Relaxed structures from a DFT study of Na on La's site in La2O3 (P-3m1)

They can include metastable forms and reference structures, such as a clean host or a free molecule. Learned potentials proposed many of the starting structures, and made any amorphous part.

A periodic cell (La23NaO36, charge -2), relaxed in r2SCAN:
60
Lattice="7.8705 0 -6.1266 -3.9353 6.8161 -6.1266 3.9353 6.8161 6.1266" pbc="T T T"
O 1.955 5.649 -8.336
O 5.942 5.71 -8.285
La 1.943 7.899 -7.669
La 5.965 7.959 -7.666
O 3.937 9.087 -7.685
La 3.968 4.517 -7.632
O 5.725 3.454 -6.278
O 3.89 6.585 -6.068
O -0.034 6.779 -6.144
O 6.127 10.302 -6.067
La 3.934 9.088 -4.784
La 1.972 5.668 -4.652
La 7.879 9.099 -4.652
La 3.987 2.214 -4.6
La 5.877 5.614 -4.644
La -1.945 5.754 -4.597
La -0.044 9.142 -4.642
La 5.974 12.508 -4.642
Na 7.879 2.265 -4.483
O 5.877 7.938 -4.078
O 1.968 7.982 -4.075
O 3.963 11.344 -4.079
O 5.929 1.12 -3.923
O -0.012 4.533 -3.936
O 3.911 4.479 -3.946
O 7.843 4.527 -3.921
O -1.962 7.98 -3.917
O 7.938 11.371 -3.942
O 3.935 9.089 -2.31
O 3.942 2.224 -2.163
O -0.001 2.271 -2.155
O 1.949 5.724 -2.23
O 5.88 5.71 -2.211
O 9.793 5.697 -2.161
O 7.842 9.049 -2.232
O 0.037 9.094 -2.209
O 2.018 12.492 -2.233
La 2.002 7.971 -1.564
La 5.869 7.971 -1.565
La 3.939 11.323 -1.566
La 1.937 1.127 -1.474
La 0.022 4.522 -1.473
La 3.898 4.528 -1.509
La 7.832 4.591 -1.542
La 9.845 7.982 -1.474
La 0.007 11.402 -1.508
O 2.097 3.532 -0.156
O 0.049 13.455 -0.153
O 3.946 6.902 -0.056
O 2.039 10.174 -0.055
O 5.823 10.191 -0.057
O 0.05 6.804 -0.021
O 7.854 6.865 -0.022
O 5.725 3.562 0.057
La 1.888 5.663 1.528
La 5.893 5.681 1.474
La 3.936 9.088 1.493
O 3.89 4.598 2.181
O 1.982 7.945 2.189
O 5.901 7.967 2.187

A periodic cell (La23NaO36), relaxed in r2SCAN:
60
Lattice="7.8705 0 -6.1266 -3.9353 6.8161 -6.1266 3.9353 6.8161 6.1266" pbc="T T T"
O 1.888 5.832 -8.453
O 5.893 5.655 -8.242
O 3.86 9.019 -8.15
La 3.869 4.58 -7.666
La 5.863 7.916 -7.636
La 1.967 7.937 -7.363
O 5.526 3.502 -6.169
O 3.819 6.731 -6.098
O 0.018 6.822 -6.105
O 7.866 6.812 -6.097
O 1.998 3.469 -6.042
O 5.847 10.263 -6.012
O 7.004 0.734 -5.418
La 3.832 2.359 -4.724
La 5.82 12.35 -4.704
La 5.879 5.602 -4.622
La 3.903 9.091 -4.582
La 7.811 9.063 -4.621
La -1.96 5.704 -4.541
La 1.953 5.679 -4.517
La -0.058 9.114 -4.542
Na 8.142 2.379 -4.399
O 7.881 4.582 -3.975
O 5.84 7.91 -3.98
O 7.848 11.352 -3.99
O -0.02 4.555 -3.858
O 3.888 4.557 -3.864
O -1.89 7.902 -3.869
O 1.943 7.972 -3.91
O 3.843 11.347 -3.941
O 4.114 2.156 -2.346
O 5.922 5.673 -2.154
O 3.938 9.124 -2.151
O 7.777 9.077 -2.204
O -0.031 2.297 -2.106
O 1.933 5.695 -2.082
O 9.8 5.702 -2.079
O -0.026 9.107 -2.07
O 1.94 12.564 -2.133
La 7.83 4.469 -1.583
La 2.022 1.243 -1.501
La 3.946 4.49 -1.472
La 5.847 7.917 -1.527
La 1.963 7.966 -1.452
La 9.781 8.031 -1.462
La 0.005 11.355 -1.509
La 3.895 11.424 -1.503
La -0.003 4.538 -1.405
O 2.23 3.355 -0.148
O 0.082 13.514 -0.083
O 5.817 3.389 0.013
O 3.968 6.847 0.016
O 2.023 10.261 -0.02
O 7.844 6.927 0.161
La 5.869 5.757 1.52
La 3.884 9.126 1.543
La 1.928 5.704 1.56
O 3.911 4.582 2.233
O 1.935 7.969 2.167
O 5.844 8.028 2.204

A periodic cell (La23NaO36, charge +2, atomic moments summing to 1.8 μB), relaxed in r2SCAN:
60
Lattice="7.8705 0 -6.1266 -3.9353 6.8161 -6.1266 3.9353 6.8161 6.1266" pbc="T T T"
O 1.884 5.778 -8.448
O 5.901 5.613 -8.302
O 3.9 9.038 -8.178
La 3.858 4.584 -7.717
La 5.858 7.881 -7.674
La 2.013 7.925 -7.448
O 5.656 3.487 -6.274
O 3.871 6.729 -6.159
O 2.023 3.433 -6.087
O 0.05 6.818 -6.124
O 5.818 10.246 -6.052
O 7.393 0.526 -5.619
O 6.462 1.137 -4.766
La 3.894 2.325 -4.74
La 7.831 9.062 -4.668
La 5.727 12.341 -4.682
La -1.888 5.647 -4.562
La 1.983 5.644 -4.558
La 5.921 5.62 -4.627
La -0.012 9.065 -4.568
La 3.908 9.068 -4.585
Na 8.233 2.459 -4.404
O 7.832 11.413 -4.126
O 7.922 4.616 -3.957
O 5.866 7.907 -4.013
O 0.008 4.509 -3.9
O 3.939 4.522 -3.925
O -1.887 7.871 -3.948
O 1.971 7.927 -3.923
O 3.785 11.343 -3.901
O 4.136 2.156 -2.373
O 7.786 9.119 -2.263
O 5.92 5.669 -2.17
O 0.014 2.219 -2.11
O 1.973 5.646 -2.131
O -0.014 9.051 -2.089
O 3.946 9.102 -2.143
O 9.891 5.734 -2.029
O 1.851 12.589 -1.966
La 7.864 4.509 -1.581
La 2.106 1.256 -1.542
La 3.98 4.485 -1.526
La 1.989 7.915 -1.478
La 5.874 7.928 -1.548
La 9.753 8.062 -1.548
La -0.016 11.253 -1.494
La 3.873 11.38 -1.483
La 0.019 4.502 -1.437
O 2.223 3.388 -0.147
O 5.827 3.373 0.009
O 0.011 6.764 0
O 3.967 6.805 0.046
O 2.02 10.196 -0.012
O 7.833 6.853 0.063
La 1.982 5.683 1.545
La 5.819 5.724 1.54
La 3.925 9.081 1.529
O 1.941 7.961 2.166
O 5.922 7.994 2.181
O 3.927 4.519 2.261

A periodic cell (La23NaO36, charge -1, atomic moments summing to 0.9 μB), relaxed in r2SCAN:
60
Lattice="7.8705 0 -6.1266 -3.9353 6.8161 -6.1266 3.9353 6.8161 6.1266" pbc="T T T"
O 1.954 5.653 -8.322
O 5.937 5.7 -8.282
O 3.933 9.091 -7.894
La 1.95 7.911 -7.669
La 5.94 7.96 -7.67
La 3.955 4.527 -7.628
O 5.699 3.481 -6.25
O 3.889 6.656 -6.083
O -0.023 6.782 -6.124
O 6.067 10.258 -6.09
La 3.935 9.087 -4.719
La 3.974 2.214 -4.604
La 5.896 5.632 -4.626
La -1.946 5.73 -4.596
La 1.959 5.677 -4.636
La -0.039 9.116 -4.632
La 7.883 9.08 -4.635
La 5.95 12.509 -4.631
Na 7.863 2.282 -4.312
O 5.885 7.939 -4.041
O 1.966 7.976 -4.033
O 3.954 11.346 -4.043
O 5.904 1.109 -3.935
O -0.006 4.53 -3.919
O 3.914 4.5 -3.94
O 7.855 4.564 -3.929
O -1.957 7.964 -3.939
O 7.914 11.357 -3.935
O 3.937 9.088 -2.278
O 3.937 2.236 -2.163
O 1.949 5.713 -2.214
O 5.887 5.703 -2.191
O 9.823 5.7 -2.158
O 0.024 9.089 -2.195
O 7.852 9.056 -2.214
O 2.011 12.501 -2.211
O 0.003 2.269 -2.114
La 1.957 1.124 -1.464
La 0.02 4.534 -1.458
La 3.909 4.531 -1.505
La 7.848 4.582 -1.544
La 1.993 7.97 -1.539
La 5.879 7.965 -1.544
La 9.832 7.978 -1.459
La 3.937 11.332 -1.543
La 0.018 11.383 -1.503
O 2.135 3.555 -0.125
O 0.041 13.414 -0.122
O 5.789 3.516 0.039
O 0.051 6.811 -0.005
O 3.953 6.887 -0.037
O 7.859 6.857 -0.012
O 2.026 10.174 -0.039
O 5.827 10.203 -0.038
La 1.909 5.678 1.523
La 5.908 5.69 1.494
La 3.94 9.088 1.517
O 3.914 4.581 2.189
O 1.987 7.956 2.208
O 5.897 7.961 2.204

A periodic cell (La23NaO36, charge +1, atomic moments summing to 0.9 μB), relaxed in r2SCAN:
60
Lattice="7.8705 0 -6.1266 -3.9353 6.8161 -6.1266 3.9353 6.8161 6.1266" pbc="T T T"
O 1.88 5.772 -8.448
O 5.918 5.61 -8.296
O 3.906 9.033 -8.17
La 3.874 4.581 -7.717
La 5.864 7.882 -7.673
La 2.02 7.932 -7.444
O 5.635 3.471 -6.279
O 3.857 6.714 -6.163
O 2.027 3.424 -6.085
O 0.051 6.823 -6.122
O 5.831 10.252 -6.044
O 7.377 0.504 -5.639
O 6.445 1.119 -4.76
La 3.895 2.321 -4.738
La 7.826 9.065 -4.678
La 5.726 12.329 -4.68
La 1.989 5.645 -4.556
La 5.932 5.623 -4.632
La -1.88 5.658 -4.554
La -0.023 9.077 -4.566
La 3.903 9.07 -4.595
Na 8.227 2.435 -4.402
O 7.84 11.419 -4.116
O 7.925 4.604 -3.974
O 5.861 7.911 -4.023
O 0.014 4.509 -3.898
O 3.942 4.517 -3.931
O -1.883 7.856 -3.927
O 1.972 7.932 -3.931
O 3.78 11.336 -3.898
O 4.137 2.155 -2.373
O 7.781 9.113 -2.274
O 5.933 5.68 -2.186
O 3.946 9.103 -2.153
O 0.006 2.223 -2.109
O 1.976 5.654 -2.127
O -0.014 9.069 -2.082
O 9.882 5.736 -2.036
O 1.847 12.587 -1.965
La 7.859 4.5 -1.587
La 5.876 7.926 -1.555
La 9.746 8.062 -1.55
La 2.106 1.266 -1.528
La 3.985 4.488 -1.514
La 1.982 7.918 -1.484
La -0.024 11.264 -1.49
La 3.867 11.388 -1.48
La 0.036 4.504 -1.432
O 2.237 3.367 -0.158
O 5.827 3.379 0.008
O 0.026 6.777 0.004
O 3.977 6.818 0.05
O 2.021 10.2 -0.017
O 7.82 6.848 0.064
La 5.817 5.727 1.545
La 3.927 9.077 1.527
La 1.976 5.695 1.552
O 1.94 7.972 2.167
O 5.916 7.997 2.191
O 3.92 4.531 2.269

A periodic cell (La23NaO36, charge -2), relaxed in r2SCAN:
60
Lattice="7.8705 0 -6.1266 -3.9353 6.8161 -6.1266 3.9353 6.8161 6.1266" pbc="T T T"
O 1.943 5.636 -8.34
O 5.929 5.693 -8.285
O 3.923 9.076 -7.831
La 1.939 7.888 -7.681
La 5.939 7.946 -7.674
La 3.955 4.511 -7.629
O 5.695 3.455 -6.266
O 3.869 6.619 -6.084
O -0.05 6.764 -6.14
O 6.08 10.267 -6.081
La 3.917 9.073 -4.761
La 1.954 5.663 -4.652
La 3.972 2.205 -4.603
La 5.856 5.605 -4.642
La -1.963 5.735 -4.602
La -0.053 9.124 -4.642
La 7.862 9.081 -4.649
La 5.964 12.496 -4.645
Na 7.867 2.252 -4.393
O 5.866 7.925 -4.067
O 1.952 7.966 -4.061
O 3.952 11.336 -4.073
O 5.901 1.1 -3.939
O -0.021 4.518 -3.932
O 3.889 4.475 -3.946
O 7.826 4.532 -3.936
O -1.96 7.959 -3.929
O 7.917 11.348 -3.941
O 3.922 9.08 -2.306
O 3.927 2.212 -2.164
O 1.932 5.706 -2.225
O 5.863 5.689 -2.207
O 9.782 5.687 -2.159
O 7.831 9.037 -2.227
O 0.017 9.083 -2.205
O 2.003 12.485 -2.237
O -0.016 2.254 -2.142
La 5.861 7.948 -1.562
La 1.981 7.957 -1.559
La 3.925 11.322 -1.562
La 1.927 1.115 -1.466
La 0.007 4.507 -1.469
La 3.881 4.511 -1.507
La 7.821 4.57 -1.549
La 9.826 7.968 -1.468
La -0.005 11.391 -1.51
O 2.092 3.519 -0.149
O 3.931 6.895 -0.057
O 2.023 10.162 -0.054
O 5.805 10.184 -0.062
O 0.048 13.415 -0.141
O 5.755 3.52 0.039
O 0.034 6.791 -0.016
O 7.834 6.857 -0.024
La 1.882 5.652 1.524
La 5.883 5.665 1.474
La 3.917 9.073 1.502
O 3.884 4.582 2.173
O 1.963 7.935 2.195
O 5.884 7.951 2.189

A periodic cell (La23NaO36, charge -2), relaxed in r2SCAN:
60
Lattice="7.8705 0 -6.1266 -3.9353 6.8161 -6.1266 3.9353 6.8161 6.1266" pbc="T T T"
O 1.957 5.657 -8.318
O 5.937 5.703 -8.272
O 3.935 9.089 -7.933
La 1.961 7.916 -7.673
La 5.938 7.965 -7.671
La 3.964 4.523 -7.627
O 5.708 3.473 -6.257
O 3.888 6.676 -6.081
O -0.028 6.775 -6.127
O 6.051 10.253 -6.082
La 3.937 9.087 -4.727
La 3.98 2.227 -4.591
La 5.886 5.623 -4.628
La -1.951 5.739 -4.588
La 1.963 5.678 -4.628
La -0.042 9.131 -4.626
La 7.878 9.086 -4.628
La 5.963 12.509 -4.628
Na 7.872 2.271 -4.338
O 5.888 7.936 -4.039
O 1.964 7.977 -4.039
O 3.96 11.351 -4.04
O 5.906 1.11 -3.942
O -0.007 4.531 -3.919
O 3.908 4.502 -3.943
O 7.848 4.557 -3.942
O -1.945 7.963 -3.937
O 7.922 11.356 -3.939
O 3.937 9.088 -2.28
O 3.94 2.233 -2.151
O 1.947 5.718 -2.208
O 5.888 5.703 -2.193
O 0.027 9.089 -2.191
O 7.85 9.052 -2.208
O 2.014 12.497 -2.21
O 0.001 2.269 -2.122
O 9.805 5.695 -2.149
La 1.944 1.129 -1.453
La 0.02 4.524 -1.452
La 3.904 4.532 -1.503
La 7.843 4.569 -1.546
La 1.989 7.967 -1.548
La 5.882 7.962 -1.549
La 9.846 7.977 -1.451
La 3.94 11.334 -1.549
La 0.007 11.393 -1.504
O 2.123 3.543 -0.131
O 0.042 13.424 -0.132
O 5.806 3.521 0.044
O 0.053 6.811 -0.001
O 3.954 6.896 -0.04
O 7.85 6.861 -0.004
O 2.032 10.17 -0.038
O 5.826 10.197 -0.04
La 1.909 5.663 1.537
La 5.905 5.685 1.498
La 3.937 9.087 1.523
O 3.914 4.588 2.184
O 1.983 7.951 2.208
O 5.9 7.964 2.204

A periodic cell (La47NaO72, charge -2), relaxed in r2SCAN:
120
Lattice="-11.8058 -6.8161 0 0 -13.6322 0 -7.8705 0 12.2532" pbc="T T T"
O -11.816 -13.659 0.026
O -3.908 -13.627 0.025
O -7.889 -6.795 0.026
La -9.867 -14.825 1.53
La -5.891 -14.768 1.509
La -11.813 -11.371 1.508
La -7.871 -11.36 1.499
La -3.873 -11.357 1.529
La -1.941 -7.994 1.53
La -9.872 -7.899 1.529
La -5.91 -7.942 1.509
La -7.921 -4.547 1.531
La -3.937 -4.544 1.507
La -1.946 -1.091 1.53
Na -11.805 -18.176 1.683
O -11.809 -15.902 2.231
O -7.855 -15.9 2.186
O -9.838 -12.513 2.161
O -5.889 -12.487 2.161
O -1.969 -12.499 2.23
O -11.81 -9.103 2.185
O -7.886 -9.081 2.161
O -3.947 -9.077 2.186
O -9.836 -5.679 2.231
O -5.915 -5.672 2.176
O -1.97 -5.693 2.176
O -3.924 -2.267 2.177
O -7.872 -11.361 3.941
O -13.79 -14.763 3.979
O -9.82 -14.767 3.978
O -5.883 -14.754 3.953
O -11.805 -11.385 3.952
O -3.947 -11.345 3.977
O -13.77 -7.967 3.979
O -9.846 -7.969 3.977
O -5.927 -7.942 3.953
O -7.86 -4.532 3.979
O -3.937 -4.544 3.958
O -11.807 -18.176 4.54
La -13.801 -19.327 4.608
La -11.806 -15.872 4.608
La -7.85 -15.895 4.639
La -13.778 -12.494 4.621
La -9.833 -12.498 4.614
La -5.904 -12.489 4.613
La -11.809 -9.111 4.638
La -7.876 -9.094 4.614
La -3.955 -9.075 4.639
La -9.812 -5.696 4.608
La -5.902 -5.678 4.622
La -3.935 -2.276 4.622
O -11.802 -13.613 6.126
O -7.852 -13.615 6.125
O -3.956 -13.636 6.126
O -13.772 -10.244 6.122
O -9.833 -10.249 6.125
O -5.929 -10.219 6.124
O -7.857 -6.831 6.126
O -3.954 -6.807 6.122
O -5.887 -3.397 6.123
O -13.941 -16.934 6.212
O -11.812 -7.013 6.213
O -9.664 -3.315 6.214
La -11.805 -4.544 7.538
La -15.74 -18.152 7.647
La -13.796 -14.792 7.641
La -9.818 -14.781 7.647
La -15.741 -11.36 7.641
La -13.742 -7.96 7.64
La -9.859 -7.963 7.647
La -7.879 -4.512 7.642
La -11.8 -11.398 7.663
La -7.872 -11.361 7.659
La -5.939 -7.939 7.662
La -5.873 -1.11 7.662
O -11.805 -15.928 8.246
O -13.752 -5.667 8.246
O -9.859 -5.668 8.247
O -15.788 -15.881 8.332
O -13.788 -12.502 8.297
O -9.82 -12.497 8.325
O -5.912 -12.478 8.325
O -15.729 -9.097 8.297
O -11.803 -9.14 8.332
O -7.881 -9.105 8.325
O -5.9 -5.665 8.297
O -7.827 -2.243 8.333
O -11.806 -4.544 10.04
O -15.721 -18.189 10.074
O -13.747 -14.771 10.082
O -9.86 -14.778 10.073
O -17.75 -14.739 10.088
O -15.741 -11.36 10.084
O -11.812 -11.409 10.089
O -7.871 -11.36 10.123
O -17.664 -7.932 10.089
O -13.785 -7.927 10.08
O -9.838 -7.928 10.073
O -7.887 -4.565 10.082
La -11.8 -15.922 10.73
La -13.762 -5.665 10.729
La -9.858 -5.677 10.73
La -17.718 -19.292 10.804
La -15.767 -15.901 10.765
La -17.716 -12.488 10.752
La -13.776 -12.506 10.753
La -9.817 -12.498 10.805
La -15.731 -9.085 10.752
La -11.796 -9.111 10.765
La -7.884 -9.106 10.805
La -7.856 -2.25 10.765
O -17.548 -16.941 12.145
O -10.006 -10.134 12.145
O -7.865 -0.188 12.145
O -15.715 -13.617 12.238
O -17.71 -10.255 12.238
O -13.801 -10.207 12.238
O -11.829 -6.782 12.248
O -13.733 -3.406 12.248
O -9.859 -3.444 12.248

A periodic cell (La47NaO72), relaxed in r2SCAN:
120
Lattice="-11.8058 -6.8161 0 0 -13.6322 0 -7.8705 0 12.2532" pbc="T T T"
O -1.955 -3.398 0.037
O -3.902 -13.592 0.106
O -5.854 -10.273 0.059
O -0.842 -12.895 0.715
La -4.018 -11.293 1.377
La -1.995 -1.3 1.417
La -9.842 -14.799 1.516
La -5.893 -14.753 1.49
La -11.807 -11.404 1.509
La -7.893 -11.38 1.498
La -1.961 -8.025 1.501
La -9.842 -7.938 1.547
La -5.924 -7.949 1.499
La -3.946 -4.591 1.497
La -7.886 -4.537 1.514
Na -11.533 -18.012 1.695
O -5.919 -12.476 2.149
O -7.892 -9.099 2.148
O -7.847 -15.894 2.174
O -11.793 -15.827 2.166
O -9.844 -12.516 2.178
O -11.813 -9.127 2.167
O -3.985 -9.084 2.182
O -9.748 -5.725 2.166
O -5.912 -5.69 2.168
O -1.976 -5.719 2.159
O -3.956 -2.318 2.151
O -3.753 -11.47 3.769
O -13.798 -7.802 3.801
O -5.882 -14.747 3.928
O -7.864 -11.373 3.95
O -5.925 -7.968 3.949
O -13.793 -14.797 3.962
O -9.82 -14.781 3.986
O -11.824 -11.374 3.971
O -9.851 -7.978 3.963
O -3.934 -4.551 3.951
O -7.868 -4.532 3.985
O -11.897 -18.232 4.064
La -9.87 -5.678 4.546
La -11.809 -15.94 4.553
La -7.84 -15.893 4.614
La -13.792 -12.529 4.597
La -9.838 -12.501 4.614
La -5.849 -12.48 4.569
La -11.852 -9.072 4.589
La -7.878 -9.107 4.61
La -3.941 -9.138 4.585
La -5.902 -5.698 4.608
La -3.926 -2.259 4.585
La -13.747 -19.315 4.873
O -5.81 -10.296 6.036
O -13.863 -17.052 6.141
O -11.816 -13.637 6.134
O -7.823 -13.631 6.138
O -3.95 -13.614 6.124
O -9.836 -10.235 6.112
O -13.814 -10.11 6.07
O -11.85 -6.908 6.116
O -7.861 -6.843 6.126
O -3.95 -6.844 6.09
O -5.874 -3.374 6.102
O -9.84 -3.423 6.151
La -13.789 -14.766 7.592
La -9.86 -14.778 7.615
La -11.8 -11.386 7.604
La -7.874 -11.389 7.633
La -15.777 -11.323 7.603
La -9.823 -7.991 7.598
La -5.905 -7.936 7.619
La -7.896 -4.567 7.575
La -11.767 -4.542 7.633
La -5.924 -1.1 7.637
La -15.749 -18.156 7.667
La -13.781 -7.991 7.668
O -13.814 -12.476 8.225
O -13.751 -5.69 8.245
O -15.752 -15.884 8.296
O -11.826 -15.918 8.271
O -9.836 -12.505 8.255
O -5.904 -12.476 8.338
O -15.79 -9.067 8.316
O -11.8 -9.115 8.271
O -7.842 -9.125 8.264
O -9.845 -5.718 8.261
O -5.905 -5.667 8.254
O -7.877 -2.288 8.268
O -17.732 -14.751 10.048
O -11.84 -11.398 10.033
O -9.804 -7.976 10.042
O -7.901 -4.574 10.024
O -15.716 -18.178 10.07
O -9.865 -14.781 10.087
O -13.75 -14.735 10.054
O -7.885 -11.361 10.103
O -15.756 -11.335 10.06
O -13.807 -7.969 10.087
O -17.762 -7.919 10.131
O -11.777 -4.549 10.056
La -15.751 -15.889 10.744
La -11.84 -15.923 10.702
La -17.725 -12.498 10.722
La -13.819 -12.485 10.682
La -15.799 -9.058 10.743
La -11.791 -9.097 10.706
La -13.763 -5.69 10.728
La -9.83 -5.74 10.722
La -7.892 -2.345 10.674
La -17.686 -19.237 10.78
La -9.864 -12.468 10.761
La -7.84 -9.106 10.762
O -17.548 -16.953 12.128
O -13.739 -17.038 12.202
O -15.729 -13.607 12.213
O -17.738 -10.281 12.205
O -10.131 -10.142 12.194
O -15.729 -6.82 12.221
O -11.826 -6.8 12.209
O -7.874 -6.805 12.205
O -7.854 -0.178 12.15

A periodic cell (La47NaO72, charge -1, atomic moments summing to 0.9 μB), relaxed in r2SCAN:
120
Lattice="-11.8058 -6.8161 0 0 -13.6322 0 -7.8705 0 12.2532" pbc="T T T"
O -3.918 -13.633 0.003
O -7.881 -6.806 0.002
O -0.008 -6.832 0.001
La -9.86 -14.816 1.524
La -5.889 -14.766 1.505
La -11.806 -11.373 1.507
La -7.867 -11.364 1.498
La -3.881 -11.357 1.517
La -1.944 -7.991 1.524
La -9.857 -7.918 1.525
La -5.907 -7.948 1.503
La -7.912 -4.551 1.524
La -3.935 -4.549 1.502
La -1.95 -1.109 1.526
Na -11.795 -18.167 1.791
O -11.806 -15.881 2.204
O -7.852 -15.903 2.187
O -9.834 -12.512 2.159
O -5.889 -12.489 2.158
O -1.967 -12.507 2.191
O -11.806 -9.107 2.187
O -7.878 -9.088 2.159
O -3.946 -9.079 2.187
O -9.82 -5.693 2.197
O -5.908 -5.677 2.167
O -1.968 -5.691 2.17
O -3.926 -2.274 2.17
O -7.868 -11.365 3.942
O -13.788 -14.766 3.974
O -9.816 -14.769 3.975
O -5.885 -14.757 3.951
O -11.801 -11.383 3.954
O -3.937 -11.35 3.966
O -13.77 -7.967 3.972
O -9.842 -7.973 3.97
O -5.921 -7.945 3.951
O -7.86 -4.539 3.972
O -3.935 -4.547 3.954
O -11.799 -18.175 4.349
La -13.782 -19.322 4.586
La -11.803 -15.884 4.592
La -7.85 -15.901 4.631
La -13.775 -12.497 4.616
La -9.83 -12.5 4.609
La -5.897 -12.491 4.608
La -11.808 -9.109 4.633
La -7.872 -9.097 4.612
La -3.95 -9.08 4.631
La -9.821 -5.694 4.592
La -5.9 -5.682 4.613
La -3.934 -2.276 4.616
O -11.797 -13.618 6.132
O -7.849 -13.622 6.131
O -3.955 -13.634 6.133
O -13.772 -10.238 6.117
O -9.825 -10.245 6.125
O -5.922 -10.223 6.122
O -7.857 -6.835 6.134
O -3.948 -6.81 6.118
O -5.891 -3.401 6.117
O -13.889 -16.966 6.181
O -11.81 -6.96 6.181
O -9.703 -3.35 6.188
La -15.742 -18.167 7.637
La -13.783 -14.785 7.627
La -9.826 -14.77 7.64
La -15.742 -11.362 7.637
La -11.799 -11.391 7.647
La -13.752 -7.958 7.628
La -9.844 -7.965 7.639
La -11.801 -4.547 7.564
La -7.876 -4.532 7.625
La -7.867 -11.362 7.662
La -5.931 -7.947 7.652
La -5.878 -1.111 7.651
O -15.769 -15.892 8.31
O -11.8 -15.924 8.253
O -13.785 -12.501 8.286
O -9.82 -12.493 8.323
O -5.909 -12.482 8.326
O -15.734 -9.095 8.292
O -11.801 -9.123 8.309
O -7.875 -9.108 8.324
O -13.753 -5.672 8.253
O -9.85 -5.676 8.258
O -5.901 -5.672 8.293
O -7.839 -2.256 8.314
O -11.803 -4.546 10.037
O -15.725 -18.193 10.066
O -13.749 -14.771 10.066
O -9.854 -14.771 10.067
O -17.741 -14.747 10.078
O -15.742 -11.362 10.08
O -11.811 -11.401 10.073
O -7.87 -11.366 10.132
O -17.68 -7.934 10.083
O -13.785 -7.934 10.07
O -9.83 -7.938 10.068
O -7.88 -4.557 10.073
La -15.755 -15.902 10.743
La -11.799 -15.918 10.727
La -17.713 -12.494 10.748
La -13.774 -12.505 10.742
La -15.732 -9.088 10.745
La -11.801 -9.107 10.745
La -13.76 -5.672 10.726
La -9.852 -5.681 10.729
La -7.863 -2.265 10.744
La -17.706 -19.293 10.797
La -9.83 -12.494 10.796
La -7.875 -9.104 10.801
O -17.529 -16.932 12.141
O -10.025 -10.125 12.14
O -7.867 -0.218 12.15
O -15.714 -13.627 12.235
O -17.713 -10.251 12.236
O -13.792 -10.211 12.234
O -11.823 -6.791 12.238
O -13.742 -3.402 12.237
O -9.844 -3.436 12.238

A periodic cell (La47NaO72, charge +1, atomic moments summing to 0.9 μB), relaxed in r2SCAN:
120
Lattice="-11.8058 -6.8161 0 0 -13.6322 0 -7.8705 0 12.2532" pbc="T T T"
O -3.877 -13.554 0.136
O -5.867 -10.261 0.06
O -1.991 -3.358 0.066
O -0.794 -12.832 0.752
La -4.052 -11.297 1.413
La -2.055 -1.283 1.433
La -9.857 -14.766 1.531
La -5.921 -14.739 1.508
La -11.817 -11.365 1.52
La -7.909 -11.365 1.515
La -1.958 -7.967 1.523
La -5.923 -7.928 1.506
La -3.962 -4.565 1.516
La -7.88 -4.525 1.534
La -9.804 -7.919 1.564
Na -11.463 -17.951 1.71
O -11.826 -9.06 2.132
O -7.867 -15.877 2.179
O -11.809 -15.803 2.173
O -9.864 -12.491 2.197
O -5.935 -12.462 2.167
O -7.885 -9.084 2.16
O -3.972 -9.072 2.16
O -9.747 -5.71 2.184
O -5.915 -5.675 2.189
O -1.985 -5.684 2.173
O -3.977 -2.295 2.174
O -3.768 -11.452 3.786
O -13.816 -7.766 3.795
O -5.903 -14.728 3.938
O -5.921 -7.954 3.948
O -13.805 -14.761 3.957
O -9.837 -14.759 4
O -7.876 -11.358 3.975
O -11.836 -11.324 3.973
O -9.848 -7.967 3.958
O -7.871 -4.515 4.006
O -3.947 -4.525 3.979
O -11.893 -18.21 4.093
La -11.832 -15.913 4.57
La -7.856 -15.876 4.63
La -13.799 -12.499 4.611
La -9.861 -12.477 4.627
La -5.861 -12.466 4.594
La -7.876 -9.086 4.629
La -3.942 -9.115 4.59
La -11.863 -9.027 4.583
La -9.868 -5.668 4.565
La -5.91 -5.688 4.623
La -3.949 -2.23 4.609
La -13.755 -19.291 4.889
O -13.878 -17.009 6.142
O -11.843 -13.605 6.128
O -3.958 -13.609 6.129
O -5.817 -10.269 6.06
O -9.853 -10.199 6.133
O -13.808 -10.07 6.097
O -11.854 -6.905 6.115
O -7.873 -6.845 6.133
O -3.964 -6.84 6.097
O -5.881 -3.327 6.138
O -7.836 -13.617 6.171
O -9.838 -3.395 6.181
La -9.858 -14.763 7.629
La -13.802 -14.739 7.612
La -15.802 -11.295 7.625
La -11.834 -11.346 7.598
La -9.823 -7.982 7.62
La -5.911 -7.924 7.637
La -11.767 -4.518 7.646
La -7.908 -4.546 7.594
La -15.754 -18.125 7.677
La -7.882 -11.379 7.651
La -13.791 -7.963 7.685
La -5.94 -1.085 7.665
O -13.837 -12.448 8.236
O -13.754 -5.664 8.248
O -15.756 -15.861 8.324
O -11.825 -15.889 8.292
O -9.873 -12.479 8.262
O -11.813 -9.082 8.311
O -7.846 -9.121 8.296
O -9.853 -5.707 8.279
O -5.921 -5.651 8.265
O -7.888 -2.274 8.307
O -5.9 -12.451 8.356
O -15.798 -9.037 8.353
O -11.876 -11.36 10.032
O -15.704 -18.152 10.08
O -17.737 -14.736 10.072
O -13.751 -14.709 10.087
O -9.855 -14.747 10.127
O -7.902 -11.38 10.118
O -15.78 -11.308 10.075
O -9.814 -7.972 10.083
O -13.802 -7.948 10.115
O -7.916 -4.555 10.051
O -11.781 -4.526 10.067
O -17.787 -7.894 10.185
La -11.846 -15.909 10.717
La -17.741 -12.482 10.737
La -13.853 -12.456 10.693
La -9.932 -12.431 10.714
La -11.817 -9.067 10.722
La -13.758 -5.659 10.746
La -9.845 -5.73 10.737
La -7.9 -2.343 10.698
La -17.663 -19.2 10.787
La -15.754 -15.867 10.762
La -7.835 -9.111 10.777
La -15.806 -9.038 10.77
O -17.569 -16.952 12.127
O -13.737 -17.026 12.228
O -15.747 -13.582 12.239
O -17.744 -10.266 12.23
O -10.094 -10.205 12.163
O -15.721 -6.792 12.248
O -11.829 -6.779 12.22
O -7.887 -6.78 12.237
O -7.857 -0.069 12.222
